Relaxed structures: CsCuS4

The amount of Ag in CsCuS4 was varied, by putting it in place of one Cu atom in cells of 48 and 24 atoms. In each cell the atoms and the lattice relaxed.

CsCuS4 (P212121), relaxed in HSE06:
{"group": "P2_12_12_1", "cell": {"a": 5.299, "b": 9.1, "c": 13.9}, "sites": [["Cs", "4a", 0.1789, 0.0863, 0.3399], ["Cu", "4a", 0.0379, 0.1462, 0.0614], ["S", "4a", 0.0597, 0.5544, 0.9227], ["S", "4a", 0.1131, 0.7076, 0.5909], ["S", "4a", 0.1436, 0.3569, 0.8532], ["S", "4a", 0.1829, 0.9144, 0.1013]]}

Ag substituting for Cu in CsCuS4 (P212121), 12.5% Ag, relaxed in HSE06:
48
Lattice="5.3619 9.1196 -0.036 5.3263 -9.0985 0.0179 -5.3203 0.0318 -13.9042" pbc="T T T"
Cu 0.222 1.388 -13.155
Ag 0.204 -7.747 -13.049
S -2.244 -0.437 -12.873
S 2.962 -0.432 -12.75
S 2.033 2.735 -12.728
S 0.948 -0.736 -12.561
S -3.096 2.793 -12.634
S -4.176 -0.908 -12.419
S -1.805 1.354 -11.901
S 3.285 1.385 -11.786
Cs -0.876 5.39 -11.657
Cs -1.028 -3.689 -11.646
Cs 0.898 0.73 -9.166
Cs 6.371 0.816 -9.189
S 1.918 -3.265 -8.977
S 1.924 5.838 -8.989
S 4.394 3.779 -8.392
S -0.959 3.765 -8.348
S 3.28 -1.902 -8.209
S 3.29 7.198 -8.222
S 2.369 -5.053 -7.999
S 2.395 4.035 -8.045
Cu -0.202 -3.241 -7.783
Cu 5.143 -3.229 -7.78
Cu 2.469 -1.321 -6.106
Cu 2.488 7.785 -6.115
S -0.31 0.5 -5.867
S 5.043 0.512 -5.908
S 0.612 -2.654 -5.684
S 5.95 -2.639 -5.679
S 1.691 0.78 -5.551
S 7.038 0.795 -5.562
S -0.754 -1.3 -4.905
S 4.587 -1.272 -4.924
Cs 3.618 -5.314 -4.694
Cs 3.642 3.781 -4.749
Cs 1.716 -0.772 -2.245
Cs 7.053 -0.759 -2.223
S 6.113 -5.756 -2.068
S 6.111 3.319 -2.098
S 4.688 -7.139 -1.458
S 3.649 -3.72 -1.362
S 4.747 1.942 -1.352
S 3.664 5.387 -1.442
S 5.659 5.096 -1.102
S 5.64 -4.017 -1.012
Cu 2.91 3.284 -0.878
Cu 8.227 3.28 -0.91

Ag substituting for Cu in CsCuS4 (P212121), 12.5% Ag, relaxed in PBEsol:
48
Lattice="5.2207 8.7692 -0.0482 5.1869 -8.7495 0.0302 -5.1802 0.0506 -13.5186" pbc="T T T"
Cu 0.214 1.322 -12.779
Ag 0.209 -7.487 -12.682
S -2.105 -0.506 -12.585
S 2.958 -0.506 -12.469
S 1.971 2.655 -12.384
S 0.921 -0.785 -12.279
S -3.044 2.717 -12.295
S -4.059 -0.979 -12.176
S -1.705 1.296 -11.548
S 3.263 1.308 -11.437
Cs -0.962 -3.632 -11.254
Cs -0.827 5.119 -11.277
Cs 0.838 0.62 -8.976
Cs 6.154 0.693 -9.014
S 1.804 5.588 -8.771
S 1.795 -3.165 -8.744
S -0.932 3.539 -8.052
S 4.279 3.547 -8.085
S 3.211 -1.811 -7.972
S 3.223 6.937 -7.998
S 2.262 3.782 -7.755
S 2.239 -4.956 -7.7
Cu -0.19 -3.133 -7.579
Cu 5.012 -3.119 -7.578
Cu 2.407 -1.227 -5.911
Cu 2.426 7.529 -5.937
S -0.374 0.6 -5.775
S 4.839 0.611 -5.821
S 0.614 -2.543 -5.521
S 5.812 -2.528 -5.52
S 1.645 0.863 -5.471
S 6.852 0.875 -5.488
S 4.395 -1.169 -4.759
S -0.807 -1.198 -4.738
Cs 3.522 3.741 -4.562
Cs 3.509 -5.012 -4.503
Cs 1.697 -0.651 -2.235
Cs 6.91 -0.633 -2.222
S 6.017 3.228 -2.068
S 6.027 -5.499 -2.022
S 4.541 -6.869 -1.411
S 4.598 1.859 -1.311
S 3.573 5.28 -1.316
S 3.557 -3.482 -1.24
S 5.588 5 -0.996
S 5.567 -3.762 -0.902
Cu 2.824 3.187 -0.88
Cu 8.005 3.189 -0.911

Ag substituting for Cu in CsCuS4 (P212121), 12.5% Ag, relaxed in r2SCAN:
48
Lattice="5.3007 8.9543 -0.0491 5.2553 -8.9277 0.0287 -5.2512 0.0469 -13.7466" pbc="T T T"
Cu 0.211 1.373 -12.989
Ag 0.199 -7.611 -12.908
S -2.177 -0.468 -12.733
S 2.978 -0.446 -12.592
S 1.991 2.72 -12.596
S -3.073 2.78 -12.505
S 0.951 -0.739 -12.445
S -4.12 -0.947 -12.322
S -1.75 1.356 -11.748
S 3.275 1.4 -11.613
Cs -0.959 -3.675 -11.477
Cs -0.818 5.254 -11.505
Cs 0.83 0.653 -9.09
Cs 6.221 0.738 -9.133
S 1.852 -3.186 -8.89
S 1.865 5.744 -8.916
S 4.361 3.685 -8.271
S -0.927 3.672 -8.238
S 3.263 -1.846 -8.099
S 3.278 7.083 -8.127
S 2.347 3.903 -7.963
S 2.318 -5.014 -7.908
Cu -0.18 -3.175 -7.708
Cu 5.098 -3.159 -7.709
Cu 2.454 -1.278 -6.008
Cu 2.478 7.658 -6.034
S -0.334 0.565 -5.801
S 4.952 0.577 -5.848
S 0.628 -2.6 -5.62
S 5.901 -2.584 -5.619
S 1.678 0.818 -5.516
S 6.96 0.833 -5.535
S -0.789 -1.268 -4.822
S 4.489 -1.237 -4.843
Cs 3.555 3.791 -4.679
Cs 3.533 -5.141 -4.618
Cs 1.736 -0.689 -2.24
Cs 7.03 -0.666 -2.222
S 6.075 -5.655 -2.06
S 6.072 3.254 -2.101
S 4.583 -7.015 -1.452
S 3.606 5.325 -1.398
S 3.59 -3.614 -1.308
S 4.661 1.893 -1.327
S 5.615 5.06 -1.091
S 5.593 -3.888 -0.986
Cu 2.854 3.227 -0.896
Cu 8.105 3.233 -0.93

Ag substituting for Cu in CsCuS4 (P212121), 25% Ag, relaxed in HSE06:
24
Lattice="5.3759 0.0195 -0.0202 0.0331 9.1354 -0.0699 -0.053 -0.1093 13.9266" pbc="T T T"
Ag 0.177 1.32 0.705
S 3.048 8.674 1.105
S 2.165 2.796 1.179
S 1.082 8.203 1.394
S 3.332 1.367 2.113
Cs 4.422 5.378 2.229
Cs 0.9 0.667 4.768
S 1.92 5.774 4.9
S 4.391 3.717 5.51
S 3.283 7.134 5.671
S 2.39 3.973 5.847
Cu 5.162 5.814 6.082
Cu 2.472 7.725 7.77
S 5.033 0.426 8.04
S 0.607 6.392 8.193
S 1.656 0.689 8.389
S 4.616 7.769 8.943
Cs 3.628 3.719 9.145
Cs 1.735 8.264 11.641
S 0.744 3.285 11.767
S 4.69 1.91 12.324
S 3.657 5.331 12.485
S 0.271 5.005 12.851
Cu 2.891 3.215 12.987

Ag substituting for Cu in CsCuS4 (P212121), 25% Ag, relaxed in PBEsol:
24
Lattice="5.2286 0.0182 -0.0209 0.0312 8.7879 -0.0931 -0.0548 -0.1435 13.5263" pbc="T T T"
Ag 0.179 1.223 0.689
S 3.041 8.23 0.986
S 2.088 2.699 1.12
S 1.055 7.767 1.249
S 3.293 1.282 2.068
Cs 4.331 5.075 2.211
Cs 0.825 0.526 4.556
S 1.789 5.506 4.72
S 4.268 3.469 5.408
S 3.208 6.854 5.495
S 2.251 3.699 5.734
Cu 5.026 5.555 5.867
Cu 2.407 7.446 7.555
S 4.82 0.5 7.739
S 0.604 6.133 7.943
S 1.605 0.747 8.079
S 4.41 7.5 8.695
Cs 3.506 3.656 8.924
Cs 1.715 8.004 11.237
S 0.797 3.154 11.397
S 4.533 1.789 11.96
S 3.566 5.184 12.199
Cu 2.796 3.086 12.566
S 0.346 4.866 12.551

Ag substituting for Cu in CsCuS4 (P212121), 25% Ag, relaxed in r2SCAN:
24
Lattice="5.3026 0.0229 -0.024 0.039 8.9658 -0.0898 -0.0629 -0.1388 13.7628" pbc="T T T"
Ag 0.179 1.262 0.679
S 2.123 2.772 1.143
S 3.069 8.472 1.087
S 1.096 7.977 1.326
S 3.306 1.363 2.124
Cs 4.41 5.22 2.218
Cs 0.806 0.562 4.671
S 1.845 5.661 4.81
S 4.344 3.603 5.457
S 3.257 6.998 5.602
S 2.33 3.818 5.76
Cu 5.11 5.695 5.974
Cu 2.453 7.575 7.692
S 4.924 0.471 7.94
S 0.619 6.254 8.081
S 1.631 0.705 8.264
S 4.505 7.616 8.845
Cs 3.527 3.71 9.041
Cs 1.759 8.152 11.472
S 0.768 3.185 11.597
S 4.576 1.831 12.151
S 3.594 5.24 12.361
S 0.293 4.925 12.704
Cu 2.821 3.133 12.792
